Relaxed structures: KMoS2

A uniaxial stress strained KMoS2 along [100]. Positive strain is tensile. Indices refer to the conventional cell of the ordered crystal (P-1). The atoms and the rest of the lattice relaxed, so that the only stress is the imposed one.

KMoS2 (P-1), -2% uniaxial strain along [100], relaxed in PBEsol (GPAW):
{"group": "P-1", "cell": {"a": 6.62, "b": 6.877, "c": 7.506, "alpha": 89.52, "beta": 89.86, "gamma": 61.67}, "sites": [["K", "2i", 0.0035, 0.2449, 0.019], ["K", "2i", 0.4751, 0.2894, 0.0042], ["Mo", "2i", 0.0584, 0.191, 0.5035], ["Mo", "2i", 0.4896, 0.2122, 0.5003], ["S", "2i", 0.1469, 0.4368, 0.325], ["S", "2i", 0.1832, 0.8959, 0.3006], ["S", "2i", 0.3207, 0.5915, 0.6573], ["S", "2i", 0.3521, 0.059, 0.7225]]}

KMoS2 (P-1), -1% uniaxial strain along [100], relaxed in PBEsol (GPAW):
{"group": "P-1", "cell": {"a": 6.688, "b": 6.88, "c": 7.491, "alpha": 89.66, "beta": 89.86, "gamma": 61.34}, "sites": [["K", "2i", 0.0038, 0.2447, 0.0188], ["K", "2i", 0.4752, 0.2898, 0.005], ["Mo", "2i", 0.0589, 0.1909, 0.5041], ["Mo", "2i", 0.4893, 0.2126, 0.5005], ["S", "2i", 0.1473, 0.4353, 0.3252], ["S", "2i", 0.1843, 0.894, 0.3012], ["S", "2i", 0.3195, 0.5933, 0.6567], ["S", "2i", 0.3518, 0.0606, 0.7225]]}

KMoS2 (P-1), +1% uniaxial strain along [100], relaxed in PBEsol (GPAW):
{"group": "P-1", "cell": {"a": 6.823, "b": 6.887, "c": 7.46, "alpha": 89.98, "beta": 89.87, "gamma": 60.68}, "sites": [["K", "2i", 0.0041, 0.2443, 0.0184], ["K", "2i", 0.4755, 0.2903, 0.0067], ["Mo", "2i", 0.0595, 0.1907, 0.5052], ["Mo", "2i", 0.489, 0.2132, 0.5009], ["S", "2i", 0.1485, 0.4321, 0.3257], ["S", "2i", 0.1862, 0.8903, 0.302], ["S", "2i", 0.3172, 0.597, 0.6557], ["S", "2i", 0.3511, 0.064, 0.7225]]}

KMoS2 (P-1), +2% uniaxial strain along [100], relaxed in PBEsol (GPAW):
{"group": "P-1", "cell": {"a": 6.891, "b": 6.892, "c": 7.445, "alpha": 90.16, "beta": 90.12, "gamma": 119.65}, "sites": [["K", "2i", 0.0042, 0.7557, 0.9817], ["K", "2i", 0.4757, 0.7095, 0.9924], ["Mo", "2i", 0.0597, 0.8093, 0.4943], ["Mo", "2i", 0.4889, 0.7865, 0.4989], ["S", "2i", 0.1492, 0.5695, 0.6741], ["S", "2i", 0.1871, 0.1115, 0.6976], ["S", "2i", 0.316, 0.4012, 0.3447], ["S", "2i", 0.3506, 0.9341, 0.2775]]}

KMoS2 (P-1), +2% uniaxial strain along [100], other dimensions held, relaxed in PBEsol (GPAW):
{"group": "P-1", "cell": {"a": 6.891, "b": 6.917, "c": 7.475, "alpha": 89.82, "beta": 89.87, "gamma": 60.53}, "sites": [["K", "2i", 0.0041, 0.2445, 0.0181], ["K", "2i", 0.4764, 0.2892, 0.0061], ["Mo", "2i", 0.0596, 0.1909, 0.5053], ["Mo", "2i", 0.4891, 0.2131, 0.5008], ["S", "2i", 0.1491, 0.4314, 0.3263], ["S", "2i", 0.186, 0.8908, 0.3034], ["S", "2i", 0.3168, 0.5971, 0.6548], ["S", "2i", 0.3511, 0.0643, 0.7214]]}
